Relaxed structures: Ga2Te5

In Ga2Te5, one Ga atom in 8 was replaced by Sc, Zr or Hf. All runs used one cell of 28 atoms, in which the atoms and the lattice relaxed.

Sc substituting for Ga in Ga2Te5 (I4/m), 1 in 8, relaxed in r2SCAN (VASP):
{"group": "I-4", "cell": {"a": 11.529, "c": 13.935}, "sites": [["Ga", "2a", 0, 0, 0], ["Ga", "2b", 0, 0, 0.5], ["Ga", "2d", 0, 0.5, 0.75], ["Ga", "4e", 0, 0, 0.249], ["Ga", "4f", 0, 0.5, 0.0018], ["Sc", "2c", 0, 0.5, 0.25], ["Te", "8g", 0.0006, 0.1743, 0.1245], ["Te", "8g", 0.0026, 0.6737, 0.8752], ["Te", "8g", 0.0044, 0.1732, 0.6263], ["Te", "8g", 0.0047, 0.6825, 0.3838], ["Te", "8g", 0.246, 0.7476, 0.6245]]}

Sc substituting for Ga in Ga2Te5 (I4/m), 1 in 8, relaxed in PBEsol (VASP):
{"group": "I-4", "cell": {"a": 11.133, "c": 13.726}, "sites": [["Ga", "2a", 0, 0, 0], ["Ga", "2b", 0, 0, 0.5], ["Ga", "2d", 0, 0.5, 0.75], ["Ga", "4e", 0, 0, 0.2488], ["Ga", "4f", 0, 0.5, 0.0021], ["Sc", "2c", 0, 0.5, 0.25], ["Te", "8g", 0.0102, 0.1825, 0.1246], ["Te", "8g", 0.0119, 0.6813, 0.8756], ["Te", "8g", 0.0132, 0.1807, 0.6265], ["Te", "8g", 0.0134, 0.6902, 0.383], ["Te", "8g", 0.2469, 0.7481, 0.625]]}

Zr substituting for Ga in Ga2Te5 (I4/m), 1 in 8, relaxed in r2SCAN (VASP):
{"group": "I-4", "cell": {"a": 11.551, "c": 13.882}, "sites": [["Ga", "2a", 0, 0, 0], ["Ga", "2b", 0, 0, 0.5], ["Ga", "2d", 0, 0.5, 0.75], ["Ga", "4e", 0, 0, 0.2489], ["Ga", "4f", 0, 0.5, 0.0018], ["Te", "8g", 0.0002, 0.8252, 0.1246], ["Te", "8g", 0.0042, 0.1741, 0.6265], ["Te", "8g", 0.005, 0.674, 0.8757], ["Te", "8g", 0.0071, 0.6822, 0.3817], ["Te", "8g", 0.245, 0.7451, 0.6249], ["Zr", "2c", 0, 0.5, 0.25]]}

Zr substituting for Ga in Ga2Te5 (I4/m), 1 in 8, relaxed in PBEsol (VASP):
{"group": "I-4", "cell": {"a": 11.088, "c": 13.763}, "sites": [["Ga", "2a", 0, 0, 0], ["Ga", "2b", 0, 0, 0.5], ["Ga", "2d", 0, 0.5, 0.75], ["Ga", "4e", 0, 0, 0.2492], ["Ga", "4f", 0, 0.5, 0.0002], ["Te", "8g", 0.0113, 0.1848, 0.1261], ["Te", "8g", 0.014, 0.6839, 0.8739], ["Te", "8g", 0.0145, 0.6898, 0.3821], ["Te", "8g", 0.0149, 0.183, 0.6275], ["Te", "8g", 0.2448, 0.2534, 0.873], ["Zr", "2c", 0, 0.5, 0.25]]}

Hf substituting for Ga in Ga2Te5 (I4/m), 1 in 8, relaxed in r2SCAN (VASP):
{"group": "I-4", "cell": {"a": 11.523, "c": 13.915}, "sites": [["Ga", "2a", 0, 0, 0], ["Ga", "2b", 0, 0, 0.5], ["Ga", "2d", 0, 0.5, 0.75], ["Ga", "4e", 0, 0, 0.2496], ["Ga", "4f", 0, 0.5, 0.0022], ["Hf", "2c", 0, 0.5, 0.25], ["Te", "8g", 0.0006, 0.1752, 0.1253], ["Te", "8g", 0.0041, 0.6754, 0.8749], ["Te", "8g", 0.0055, 0.1754, 0.627], ["Te", "8g", 0.0074, 0.6812, 0.3791], ["Te", "8g", 0.2426, 0.255, 0.874]]}

Hf substituting for Ga in Ga2Te5 (I4/m), 1 in 8, relaxed in PBEsol (VASP):
{"group": "I-4", "cell": {"a": 11.095, "c": 13.747}, "sites": [["Ga", "2a", 0, 0, 0], ["Ga", "2b", 0, 0, 0.5], ["Ga", "2d", 0, 0.5, 0.75], ["Ga", "4e", 0, 0, 0.2496], ["Ga", "4f", 0, 0.5, 0.0016], ["Hf", "2c", 0, 0.5, 0.25], ["Te", "8g", 0.011, 0.1845, 0.1263], ["Te", "8g", 0.014, 0.6896, 0.3791], ["Te", "8g", 0.0141, 0.6838, 0.8747], ["Te", "8g", 0.015, 0.1835, 0.6275], ["Te", "8g", 0.2433, 0.2538, 0.8728]]}
